Relaxed structures: HfZrTa2O8

In HfZrTa2O8, every Hf atom was replaced by Si, Ge or Nb. Each began in the structure of HfZrTa2O8, and the atoms and the lattice relaxed within its symmetry.

GeZrTa2O8 (P-4m2), held on the lattice of HfZrTa2O8, relaxed in PBE (VASP):
{"group": "P-4m2", "cell": {"a": 3.592, "c": 10.268}, "sites": [["Ge", "1a", 0, 0, 0], ["O", "2g", 0, 0.5, 0.1264], ["O", "2g", 0, 0.5, 0.3583], ["O", "2g", 0, 0.5, 0.6075], ["O", "2g", 0, 0.5, 0.8419], ["Ta", "2f", 0.5, 0.5, 0.2434], ["Zr", "1d", 0, 0, 0.5]]}
